Relaxed structures: NaVS2

In NaVS2, every Na atom was replaced by K or Ag. Each began in the structure of NaVS2, and the atoms and the lattice relaxed within its symmetry.

AgVS2 (R3m), held on the lattice of NaVS2, spin-polarized, relaxed in PBEsol (VASP):
{"group": "R3m", "cell": {"a": 3.506, "c": 19.875}, "sites": [["Ag", "3a", 0, 0, 0.1626], ["S", "3a", 0, 0, 0.401], ["S", "3a", 0, 0, 0.5966], ["V", "3a", 0, 0, 0.9998]]}
